Monoclinic Ag6AlGa3 from first principles

Ag6AlGa3 was built from Ag3Al2 (C2/m) by replacing 75% of the Al by Ga in an ordered pattern.

How was it computed?
We optimised the atoms and lattice with plane-wave r2SCAN in VASP, keeping the symmetry. For comparison we relaxed it with PBEsol (VASP) and the machine-learned potential MACE-MPA-0.

Computing times, on virtual CPUs of a shared AMD EPYC server
Method | k-points | One run
r2SCAN (VASP) | 11×11×4 | 3.7 min on 12 CPUs
PBEsol (VASP) | 11×11×4 | 3 min on 8 CPUs
MACE-MPA-0 | n/a | under 1 s on 1 CPU
One run is the wall time to compute the 10-atom cell from scratch, at fixed geometry with those k-points, plus any analysis of its bands, orbitals and charges, which differs between methods.

In a related crystal, the density of states within 0.4 eV of E_F still moved on a denser k-mesh. The density of states is a broadened average over interpolated bands, and can be 20% or more from the value at the Fermi level itself.

Where are the atoms?
{"space_group": "Cm (No. 8)", "abc_angstrom": [14.86, 2.874, 8.116], "angles": [90, 103.17, 90], "sites": [["Al", "2a", 0.799, 0, 0.4041], ["Ga", "2a", 0.2014, 0, 0.5938], ["Ga", "2a", 0.5895, 0, 0.2918], ["Ga", "2a", 0.4073, 0, 0.7005], ["Ag", "2a", 0.9994, 0, 0.9972], ["Ag", "2a", 0.0004, 0, 0.5001], ["Ag", "2a", 0.8032, 0, 0.8952], ["Ag", "2a", 0.1988, 0, 0.113], ["Ag", "2a", 0.6069, 0, 0.7961], ["Ag", "2a", 0.394, 0, 0.2082]]}

What does the calculation predict?
Property | Method and value
Formation energy (eV/atom) | r2SCAN gives 0.023, PBEsol gives −0.033, MACE-MPA-0 gives −0.024
Volume per atom (Å³) | r2SCAN gives 16.88, PBEsol gives 16.45, MACE-MPA-0 gives 17.53
Bulk modulus (GPa) | MACE-MPA-0 gives 68
Density of states within 0.4 eV of E_F (states/eV per atom) | r2SCAN gives 0.30, PBEsol gives 0.32

It has no band gap in r2SCAN.

What is known of its stability?
At 0 K, MACE-MPA-0 finds no imaginary vibration in a supercell of 40 atoms. In r2SCAN it is unstable against its elements.